Relaxed structures: SiC

The crystal structure of SiC was changed from Cm to NiAs type, WC type or wurtzite. The composition was held, and the atoms and the lattice relaxed within each structure's symmetry.

SiC (Cm), relaxed in optB86b-vdW (VASP):
{"group": "Cm", "cell": {"a": 11.411, "b": 3.104, "c": 5.093, "beta": 98.1}, "sites": [["C", "2a", 0.0729, 0.5, 0.6434], ["C", "2a", 0.2109, 0.5, 0.5959], ["C", "2a", 0.2116, 0, 0.0687], ["C", "2a", 0.447, 0.5, 0.1039], ["Si", "2a", 0.0611, 0, 0.8676], ["Si", "2a", 0.2578, 0, 0.4311], ["Si", "2a", 0.2827, 0.5, 0.9535], ["Si", "2a", 0.456, 0, 0.3359]]}

SiC (P63/mmc), relaxed in optB86b-vdW (VASP):
{"group": "P6_3/mmc", "cell": {"a": 2.869, "c": 4.751}, "sites": [["C", "2c", "1/3", "2/3", 0.25], ["Si", "2a", 0, 0, 0]]}

SiC (P-6m2), unstable to distortion according to a learned potential, relaxed in optB86b-vdW (VASP):
{"group": "P-6m2", "cell": {"a": 2.865, "c": 2.572}, "sites": [["C", "1d", "1/3", "2/3", 0.5], ["Si", "1a", 0, 0, 0]]}

SiC (P63mc), relaxed in optB86b-vdW (VASP):
{"group": "P6_3mc", "cell": {"a": 3.087, "c": 5.07}, "sites": [["C", "2b", "1/3", "2/3", 0.3758], ["Si", "2b", "1/3", "2/3", 0.0002]]}
